Relaxed structures: Ti2RuRhCo2Al2

In Ti2RuRhCo2Al2, a fraction x of the Ti atoms was replaced by Ta. Every composition used one cell of 16 atoms with 4 of these sites, and the atoms and the lattice relaxed.

Ti2RuRhCo2Al2 (P-4m2), spin-polarized, relaxed in PBEsol (VASP):
{"group": "P-4m2", "cell": {"a": 4.166, "c": 5.921}, "sites": [["Al", "2g", 0, 0.5, 0.25], ["Co", "1a", 0, 0, 0], ["Co", "1c", 0.5, 0.5, 0.5], ["Rh", "1b", 0.5, 0.5, 0], ["Ru", "1d", 0, 0, 0.5], ["Ti", "2g", 0, 0.5, 0.7476]]}

Ta2RuRhCo2Al2 (P-4m2), spin-polarized, relaxed in PBEsol (VASP):
{"group": "P-4m2", "cell": {"a": 4.256, "c": 6.067}, "sites": [["Al", "2g", 0, 0.5, 0.2493], ["Co", "1a", 0, 0, 0], ["Co", "1c", 0.5, 0.5, 0.5], ["Rh", "1b", 0.5, 0.5, 0], ["Ru", "1d", 0, 0, 0.5], ["Ta", "2g", 0, 0.5, 0.7478]]}
